Crystal record: ScAlO3 (P63/mmc)

ScAlO3 was built from ScGaO3 (P63/mmc) by replacing Ga by Al.

How was it computed?
The geometry is from r2SCAN (our DFT code, 500 eV cutoff) under symmetry constraints. Single-point runs followed with the hybrid HSE06 (VASP). Values from PBEsol (VASP) follow a separate relaxation.

Computing times, on virtual CPUs of a shared Intel Xeon (Granite Rapids) server
Method | k-points | One run
r2SCAN (our DFT code) | 9×9×2 | 37 s on 1 CPU
r2SCAN (VASP) | 9×9×2 | not given
PBEsol (VASP) | 9×9×2 | not given
mBJ (VASP) | 9×9×2 | not given
HSE06 (VASP) | 5×5×1 | not given
One run is the wall time to compute the 10-atom cell from scratch, at fixed geometry with those k-points, plus any analysis of its bands, orbitals and charges, which differs between methods.

Where are the atoms?
The crystal is hexagonal (P63/mmc). Its primitive cell in POSCAR format:
ScAlO3
1.0
0 -2.7888 1.6101
0 2.7888 1.6101
-11.52 0 0
O Sc Al
6 2 2
Direct
0.6667 0.3333 0.5882
0 0 0.75
0.6667 0.3333 0.9118
0 0 0.25
0.3333 0.6667 0.0882
0.3333 0.6667 0.4118
0 0 0.5
0 0 0
0.6667 0.3333 0.75
0.3333 0.6667 0.25

What does the calculation predict?
Property | r2SCAN | HSE06 | PBEsol
Band gap (eV) | 4.58 | 5.94 | 3.99
Formation energy (eV/atom) | −3.569 | n/a | −3.378
Volume per atom (Å³) | 10.35 | n/a | 10.34
Mean static permittivity | n/a | n/a | 17.0
Bulk modulus (GPa) | n/a | n/a | 206
Harmonic-mean electron mass (m_e) | 1.419 | n/a | 1.335

In r2SCAN the gap is indirect; the valence edge is mainly O p; the conduction edge is mainly Sc d. mBJ in the program VASP disagrees on the harmonic-mean electron mass, giving 1.832 m_e.

What is known of its stability?
At 0 K, PBEsol finds no imaginary vibration at the zone centre, though the machine-learned potential MACE-MPA-0+D3(BJ) finds it unstable, with imaginary vibration in a supercell of 40 atoms (down to 112i cm⁻¹).